Relaxed structures: PtAs2

Films of PtAs2 with (10-11) faces were cut to different thicknesses. Each has the bulk's composition, and bare surfaces. The in-plane lattice was held at the bulk's, and all atoms relaxed.

The (10-11) surface of PtAs2 (P-3m1), 7.8 Å film, relaxed in PBE:
9
Lattice="3.6439 0 0 -1.822 5.8774 0 0 0 18.4047" pbc="T T F"
As 1.822 0.67 6.258
As 1.822 3.876 6.642
Pt 0 2.196 7.143
As 0 5.712 8.616
Pt 1.822 3.973 9.202
As 0 2.233 9.789
Pt 0 5.749 11.261
As 1.822 4.07 11.762
As 0 1.398 12.147

The (10-11) surface of PtAs2 (P-3m1), 10.5 Å film, relaxed in PBE:
12
Lattice="3.6439 0 0 -1.822 5.8774 0 0 0 21.0205" pbc="T T F"
Pt 0 1.889 6.52
As 1.822 3.648 6.595
As 1.822 0.188 6.726
As 0 2.046 8.978
Pt 1.822 3.722 9.126
As 0 5.499 9.269
As 1.822 4.141 11.751
Pt 1.822 0.04 11.894
As 0 1.716 12.043
As 1.822 3.574 14.295
As 1.822 0.114 14.426
Pt 0 1.873 14.5

The (10-11) surface of PtAs2 (P-3m1), 13.1 Å film, relaxed in PBE:
15
Lattice="3.6439 0 0 -1.822 5.8774 0 0 0 23.6364" pbc="T T F"
As 1.822 3.997 6.406
As 1.822 0.593 6.726
Pt 0 2.298 6.886
Pt 1.822 3.695 8.97
As 0 5.48 9.17
As 0 1.946 9.307
As 1.822 3.919 11.509
Pt 0 5.667 11.818
As 0 1.537 12.127
As 1.822 3.51 14.329
As 0 5.853 14.466
Pt 0 1.761 14.666
Pt 1.822 3.159 16.751
As 0 4.863 16.91
As 0 1.46 17.231

The (10-11) surface of PtAs2 (P-3m1), 15.7 Å film, relaxed in PBE:
18
Lattice="3.6439 0 0 -1.822 5.8774 0 0 0 26.2523" pbc="T T F"
As 1.822 3.502 6.439
Pt 0 1.754 6.452
As 1.822 0.054 6.618
As 0 1.87 8.933
Pt 1.822 3.564 8.998
As 0 5.336 9.114
As 1.822 3.827 11.524
Pt 0 5.635 11.723
As 0 1.526 12.047
As 0 5.624 14.206
Pt 0 1.516 14.529
As 1.822 3.324 14.728
As 0 1.815 17.139
Pt 1.822 3.586 17.255
As 0 5.281 17.319
As 0 1.219 19.634
As 1.822 3.649 19.813
Pt 0 5.397 19.8
